TiCuAl6 (Cmmm)

This crystal was derived from AgCuAl6 (Cmmm; itself made from CuAl3 by substitution) by replacing Ag by Ti.

We optimised the atoms and lattice with plane-wave r2SCAN in our DFT code, keeping the symmetry. We then ran the hybrid HSE06 (our DFT code) on the result. For comparison we relaxed it with PBEsol (our DFT code) and the machine-learned potential PET-OMAD-S.

Computing times, on virtual CPUs of a shared AMD EPYC server
Method | k-points | One run
r2SCAN (our DFT code) | 7×7×13 | 57 s on 1 CPU
PBEsol (our DFT code) | 7×7×13 | 42 s on 1 CPU
TASK (VASP) | 7×7×13 | not given
rSCAN (GPAW) | 7×7×13 | not given
HSE06 (our DFT code) | 6×6×11 | 72 s on 4 CPUs
PET-OMAD-S | n/a | under 1 s on 1 CPU
One run is the wall time to compute the 8-atom cell from scratch, at fixed geometry with those k-points, plus any analysis of its bands, orbitals and charges, which differs between methods.

A machine-learned potential finds that this structure, once disturbed, distorts and gains at least 14 meV per atom. HSE06 tends to make a metal's bands too wide and its moments too large, so a GGA is often nearer to measurement. The density of states is a broadened average over interpolated bands, and can be 20% or more from the value at the Fermi level itself.

The crystal is orthorhombic (Cmmm). Its primitive cell in extended XYZ format, in Å:
8
Lattice="2.7737 -8.1086 0 2.7737 8.1086 0 0 0 2.7606" pbc="T T T"
Al 2.774 4.076 0
Al 1.386 -1.942 1.38
Al 4.161 1.942 1.38
Al 2.774 -4.076 0
Al 4.161 -1.942 1.38
Al 1.386 1.942 1.38
Cu 0 0 0
Ti 2.774 0 0

Property | r2SCAN | HSE06 | PBEsol | PET-OMAD-S
Formation energy (eV/atom) | −0.083 | n/a | −0.086 | −0.102
Volume per atom (Å³) | 15.52 | n/a | 15.55 | 15.47
Bulk modulus (GPa) | n/a | n/a | n/a | 89
Density of states at E_F (states/eV per atom) | 0.65 | 0.56 | 0.68 | n/a
Highest phonon at Γ (cm⁻¹) | n/a | n/a | 344 | 348

It has no band gap in r2SCAN, and the states at the Fermi level are mainly Al p and Ti d. It has none in HSE06 either.

At 0 K, PBEsol finds it unstable against strain.